Relaxed structures: Ni3GeSe4

One point defect at a time was put into Ni3GeSe4: Ni vacancy (site 2 of 2); Se-on-Ge antisite; Se interstitial. The perfect cell has 32 atoms. Its lattice was held, and the atoms relaxed.

A neutral Ni vacancy (site 2 of 2) in Ni3GeSe4 (I-42m), 32-atom cell, relaxed in r2SCAN:
{"group": "I-4", "cell": {"a": 7.637, "c": 21.624}, "sites": [["Ge", "8g", 0.2442, 0.7484, 0.8764], ["Ni", "2b", 0, 0, 0.5], ["Ni", "2c", 0, 0.5, 0.25], ["Ni", "2d", 0, 0.5, 0.75], ["Ni", "4e", 0, 0, 0.2499], ["Ni", "4f", 0, 0.5, 0.5024], ["Ni", "8g", 0.247, 0.2496, 0.8761], ["Se", "8g", 0.0105, 0.2438, 0.9414], ["Se", "8g", 0.0123, 0.2515, 0.4411], ["Se", "8g", 0.013, 0.7498, 0.1905], ["Se", "8g", 0.0142, 0.7504, 0.6908]]}

A neutral Ni vacancy (site 2 of 2) in Ni3GeSe4 (I-42m), 32-atom cell, relaxed in PBEsol:
{"group": "I-4", "cell": {"a": 7.6, "c": 21.467}, "sites": [["Ge", "8g", 0.2453, 0.7501, 0.8768], ["Ni", "2b", 0, 0, 0.5], ["Ni", "2c", 0, 0.5, 0.25], ["Ni", "2d", 0, 0.5, 0.75], ["Ni", "4e", 0, 0, 0.25], ["Ni", "4f", 0, 0.5, 0.5037], ["Ni", "8g", 0.2435, 0.2512, 0.8769], ["Se", "8g", 0.011, 0.238, 0.9438], ["Se", "8g", 0.0159, 0.7502, 0.6911], ["Se", "8g", 0.0168, 0.2525, 0.4421], ["Se", "8g", 0.0175, 0.7498, 0.1909]]}

A neutral Se-on-Ge antisite in Ni3GeSe4 (I-42m), 32-atom cell, relaxed in r2SCAN:
{"group": "I-4m2", "cell": {"a": 7.637, "c": 21.624}, "sites": [["Ge", "2b", 0, 0, 0.5], ["Ge", "2c", 0, 0.5, 0.25], ["Ge", "2d", 0, 0.5, 0.75], ["Ni", "4e", 0, 0, 0.2487], ["Ni", "4f", 0, 0.5, 0.5048], ["Ni", "16j", 0.2459, 0.2473, 0.3744], ["Se", "2a", 0, 0, 0], ["Se", "8i", 0, 0.2351, 0.6853], ["Se", "8i", 0, 0.2374, 0.1838], ["Se", "8i", 0, 0.2653, 0.4365], ["Se", "8i", 0, 0.2751, 0.927]]}

A neutral Se-on-Ge antisite in Ni3GeSe4 (I-42m), 32-atom cell, relaxed in PBEsol:
{"group": "I-4m2", "cell": {"a": 7.6, "c": 21.467}, "sites": [["Ge", "2b", 0, 0, 0.5], ["Ge", "2c", 0, 0.5, 0.25], ["Ge", "2d", 0, 0.5, 0.75], ["Ni", "4e", 0, 0, 0.2491], ["Ni", "4f", 0, 0.5, 0.5043], ["Ni", "16j", 0.2457, 0.2484, 0.3745], ["Se", "2a", 0, 0, 0], ["Se", "8i", 0, 0.2333, 0.6844], ["Se", "8i", 0, 0.2344, 0.1833], ["Se", "8i", 0, 0.268, 0.4357], ["Se", "8i", 0, 0.275, 0.9274]]}

A neutral Se interstitial in Ni3GeSe4 (I-42m), 32-atom cell, relaxed in r2SCAN:
33
Lattice="5.4005 5.4005 0 -5.4005 5.4005 0 0 5.4005 10.8122" pbc="T T T"
Ni 4.717 5.547 0.16
Ge -2.183 3.428 0.662
Se -1.162 6.677 1.192
Se 0.928 9.588 1.283
Se 1.229 4.031 1.419
Se 4.561 7.014 1.951
Ni 2.844 5.552 2.147
Ni -2.522 5.084 2.235
Ni -0.177 8.142 2.682
Ni 0.325 2.576 3.639
Se 1.436 6.93 3.777
Se -3.537 6.399 3.856
Se -1.576 9.488 3.928
Se -1.345 4.084 4.027
Ge -0.114 5.74 5.335
Ni -3.12 8.118 5.298
Ni 2.567 8.22 5.328
Ge 0.081 10.824 5.281
Ni 0.052 12.907 6.295
Se -4.24 9.574 6.689
Se 3.391 6.814 6.832
Se -1.672 6.941 6.866
Se 1.321 9.374 6.883
Ni -0.175 8.144 8.109
Ni -2.992 10.8 8.217
Ni 2.379 10.886 8.483
Se 0.738 12.429 8.521
Se 3.972 9.376 9.326
Se -1.31 9.699 9.338
Se 0.932 6.653 9.479
Ni 0.375 11.002 10.368
Se 2.505 11.857 10.74
Ge 2.572 8.026 10.759

A neutral Se interstitial in Ni3GeSe4 (I-42m), 32-atom cell, relaxed in PBEsol:
33
Lattice="5.3738 5.3738 0 -5.3738 5.3738 0 0 5.3738 10.7333" pbc="T T T"
Ni 4.684 5.496 0.154
Ge -2.167 3.398 0.647
Se -1.118 6.616 1.184
Se 0.912 9.547 1.296
Se 1.201 4.018 1.477
Se 4.551 6.966 1.929
Ni -2.504 5.073 2.213
Ni 2.829 5.523 2.182
Ni -0.152 8.077 2.679
Ni 0.386 2.64 3.527
Se 1.516 6.914 3.733
Se -3.519 6.367 3.818
Se -1.58 9.403 3.893
Se -1.326 4.078 3.971
Ge 0.069 10.767 5.245
Ge -0.108 5.772 5.291
Ni -3.08 8.082 5.252
Ni 2.652 8.181 5.299
Ni 0.003 12.884 6.183
Se -4.218 9.52 6.627
Se 1.341 9.314 6.828
Se 3.372 6.845 6.909
Se -1.728 6.911 6.854
Ni -0.178 8.094 8.029
Ni -3.012 10.722 8.173
Ni 2.355 10.831 8.399
Se 0.706 12.374 8.446
Se 3.941 9.327 9.238
Se -1.301 9.653 9.243
Se 0.866 6.581 9.407
Ni 0.346 10.938 10.297
Ge 2.534 7.962 10.694
Se 2.474 11.759 10.664
